Relaxed structures: NiZnN2Cl2

In NiZnN2Cl2, every Zn atom was replaced by Mg or Co. Each began in the structure of NiZnN2Cl2, and the atoms and the lattice relaxed within its symmetry.

NiCoN2Cl2 (Amm2), held on the lattice of NiZnN2Cl2, spin-polarized, relaxed in rev-vdW-DF2 (VASP):
{"group": "Amm2", "cell": {"a": 3.415, "b": 3.294, "c": 16.206}, "sites": [["Cl", "2a", 0, 0, 0.1703], ["Cl", "2b", 0.5, 0, 0.4845], ["Co", "2b", 0.5, 0, 0.2613], ["N", "2a", 0, 0, 0.4225], ["N", "2b", 0.5, 0, 0.8078], ["Ni", "2a", 0, 0, 0.8537]]}
